Relaxed structures: MgScIrSn

In MgScIrSn, every Sn atom was replaced by Si, Ge or Pb. Each began in the structure of MgScIrSn, and the atoms and the lattice relaxed within its symmetry.

MgScIrSn (F-43m), relaxed in PBEsol (VASP):
{"group": "F-43m", "cell": {"a": 6.529}, "sites": [["Ir", "4d", 0.25, 0.25, 0.75], ["Mg", "4c", 0.25, 0.25, 0.25], ["Sc", "4a", 0, 0, 0], ["Sn", "4b", 0, 0, 0.5]]}

MgScIrSn (F-43m), relaxed in LDA (GPAW):
{"group": "F-43m", "cell": {"a": 6.462}, "sites": [["Ir", "4d", 0.25, 0.25, 0.75], ["Mg", "4c", 0.25, 0.25, 0.25], ["Sc", "4a", 0, 0, 0], ["Sn", "4b", 0, 0, 0.5]]}

MgScIrSn (F-43m), relaxed in MS0 (VASP):
{"group": "F-43m", "cell": {"a": 6.548}, "sites": [["Ir", "4d", 0.25, 0.25, 0.75], ["Mg", "4c", 0.25, 0.25, 0.25], ["Sc", "4a", 0, 0, 0], ["Sn", "4b", 0, 0, 0.5]]}

MgScIrSi (F-43m), relaxed in PBEsol (VASP):
{"group": "F-43m", "cell": {"a": 6.237}, "sites": [["Ir", "4d", 0.25, 0.25, 0.75], ["Mg", "4c", 0.25, 0.25, 0.25], ["Sc", "4a", 0, 0, 0], ["Si", "4b", 0, 0, 0.5]]}

MgScIrSi (F-43m), relaxed in LDA (GPAW):
{"group": "F-43m", "cell": {"a": 6.18}, "sites": [["Ir", "4d", 0.25, 0.25, 0.75], ["Mg", "4c", 0.25, 0.25, 0.25], ["Sc", "4a", 0, 0, 0], ["Si", "4b", 0, 0, 0.5]]}

MgScIrSi (F-43m), relaxed in MS0 (VASP):
{"group": "F-43m", "cell": {"a": 6.266}, "sites": [["Ir", "4d", 0.25, 0.25, 0.75], ["Mg", "4c", 0.25, 0.25, 0.25], ["Sc", "4a", 0, 0, 0], ["Si", "4b", 0, 0, 0.5]]}

MgScIrGe (F-43m), relaxed in PBEsol (VASP):
{"group": "F-43m", "cell": {"a": 6.316}, "sites": [["Ge", "4b", 0, 0, 0.5], ["Ir", "4d", 0.25, 0.25, 0.75], ["Mg", "4c", 0.25, 0.25, 0.25], ["Sc", "4a", 0, 0, 0]]}

MgScIrGe (F-43m), relaxed in LDA (GPAW):
{"group": "F-43m", "cell": {"a": 6.253}, "sites": [["Ge", "4b", 0, 0, 0.5], ["Ir", "4d", 0.25, 0.25, 0.75], ["Mg", "4c", 0.25, 0.25, 0.25], ["Sc", "4a", 0, 0, 0]]}

MgScIrGe (F-43m), relaxed in MS0 (VASP):
{"group": "F-43m", "cell": {"a": 6.343}, "sites": [["Ge", "4b", 0, 0, 0.5], ["Ir", "4d", 0.25, 0.25, 0.75], ["Mg", "4c", 0.25, 0.25, 0.25], ["Sc", "4a", 0, 0, 0]]}

MgScIrPb (F-43m), unstable to distortion according to a learned potential, relaxed in PBEsol (VASP):
{"group": "F-43m", "cell": {"a": 6.633}, "sites": [["Ir", "4d", 0.25, 0.25, 0.75], ["Mg", "4c", 0.25, 0.25, 0.25], ["Pb", "4b", 0, 0, 0.5], ["Sc", "4a", 0, 0, 0]]}

MgScIrPb (F-43m), unstable to distortion according to a learned potential, relaxed in LDA (GPAW):
{"group": "F-43m", "cell": {"a": 6.56}, "sites": [["Ir", "4d", 0.25, 0.25, 0.75], ["Mg", "4c", 0.25, 0.25, 0.25], ["Pb", "4b", 0, 0, 0.5], ["Sc", "4a", 0, 0, 0]]}

MgScIrPb (F-43m), unstable to distortion according to a learned potential, relaxed in MS0 (VASP):
{"group": "F-43m", "cell": {"a": 6.649}, "sites": [["Ir", "4d", 0.25, 0.25, 0.75], ["Mg", "4c", 0.25, 0.25, 0.25], ["Pb", "4b", 0, 0, 0.5], ["Sc", "4a", 0, 0, 0]]}

MgScIrPb (F-43m), held on the lattice of MgScIrSn, relaxed in r2SCAN (VASP):
{"group": "F-43m", "cell": {"a": 6.565}, "sites": [["Ir", "4d", 0.25, 0.25, 0.75], ["Mg", "4c", 0.25, 0.25, 0.25], ["Pb", "4b", 0, 0, 0.5], ["Sc", "4a", 0, 0, 0]]}

MgScIrPb (F-43m), held on the lattice of MgScIrSn, relaxed in PBEsol (VASP):
{"group": "F-43m", "cell": {"a": 6.529}, "sites": [["Ir", "4d", 0.25, 0.25, 0.75], ["Mg", "4c", 0.25, 0.25, 0.25], ["Pb", "4b", 0, 0, 0.5], ["Sc", "4a", 0, 0, 0]]}

MgScIrPb (F-43m), held on the lattice of MgScIrSn, relaxed in LDA (GPAW):
{"group": "F-43m", "cell": {"a": 6.462}, "sites": [["Ir", "4d", 0.25, 0.25, 0.75], ["Mg", "4c", 0.25, 0.25, 0.25], ["Pb", "4b", 0, 0, 0.5], ["Sc", "4a", 0, 0, 0]]}

MgScIrPb (F-43m), held on the lattice of MgScIrSn, relaxed in MS0 (VASP):
{"group": "F-43m", "cell": {"a": 6.547}, "sites": [["Ir", "4d", 0.25, 0.25, 0.75], ["Mg", "4c", 0.25, 0.25, 0.25], ["Pb", "4b", 0, 0, 0.5], ["Sc", "4a", 0, 0, 0]]}
